Relaxed structures: CsVCl3

Films of CsVCl3 were cut with (10-10) or (11-20) faces. Each has the bulk's composition, and bare surfaces. The in-plane lattice was held at the bulk's, and all atoms relaxed.

The (10-10) surface of CsVCl3 (P63/mmc), 12.4 Å film, spin-polarized, not the ground state, relaxed in HSE06:
20
Lattice="7.3614 0 0 0 6.2627 0 0 0 23.37" pbc="T T F"
Cl 3.681 1.566 6.538
Cs 0 1.566 6.651
Cl 1.968 4.697 7.512
Cl 5.394 4.697 7.512
V 3.681 3.139 8.461
V 3.681 6.255 8.461
Cl 2.002 1.566 9.476
Cl 5.359 1.566 9.476
Cl 3.681 4.697 10.425
Cs 0 4.697 10.637
Cs 3.681 1.566 12.733
Cl 0 1.566 12.945
Cl 1.679 4.697 13.894
Cl 5.683 4.697 13.894
V 0 0.007 14.909
V 0 3.124 14.909
Cl 1.713 1.566 15.858
Cl 5.649 1.566 15.858
Cs 3.681 4.697 16.719
Cl 0 4.697 16.832

The (10-10) surface of CsVCl3 (P63/mmc), 12.4 Å film, spin-polarized, not the ground state, relaxed in PBEsol:
20
Lattice="7.1847 0 0 0 5.7624 0 0 0 23.37" pbc="T T F"
Cl 3.592 1.441 6.621
Cs 0 1.441 6.751
Cl 1.896 4.322 7.585
Cl 5.289 4.322 7.585
V 3.592 2.885 8.545
V 3.592 5.759 8.545
Cl 1.92 1.441 9.554
Cl 5.265 1.441 9.554
Cl 3.592 4.322 10.5
Cs 0 4.322 10.657
Cs 3.592 1.441 12.713
Cl 0 1.441 12.87
Cl 1.672 4.322 13.816
Cl 5.512 4.322 13.816
V 0 0.004 14.825
V 0 2.878 14.825
Cl 1.696 1.441 15.785
Cl 5.489 1.441 15.785
Cs 3.592 4.322 16.619
Cl 0 4.322 16.749

The (10-10) surface of CsVCl3 (P63/mmc), 12.4 Å film, spin-polarized, not the ground state, relaxed in r2SCAN:
20
Lattice="7.2631 0 0 0 6.197 0 0 0 23.37" pbc="T T F"
Cl 3.632 1.549 6.577
Cs 0 1.549 6.679
Cl 1.919 4.648 7.546
Cl 5.344 4.648 7.546
V 3.632 3.105 8.507
V 3.632 6.191 8.507
Cl 1.948 1.549 9.525
Cl 5.315 1.549 9.525
Cl 3.632 4.648 10.476
Cs 0 4.648 10.644
Cs 3.632 1.549 12.726
Cl 0 1.549 12.894
Cl 1.684 4.648 13.845
Cl 5.579 4.648 13.845
V 0 0.006 14.863
V 0 3.092 14.863
Cl 1.713 1.549 15.824
Cl 5.551 1.549 15.824
Cs 3.632 4.648 16.691
Cl 0 4.648 16.793
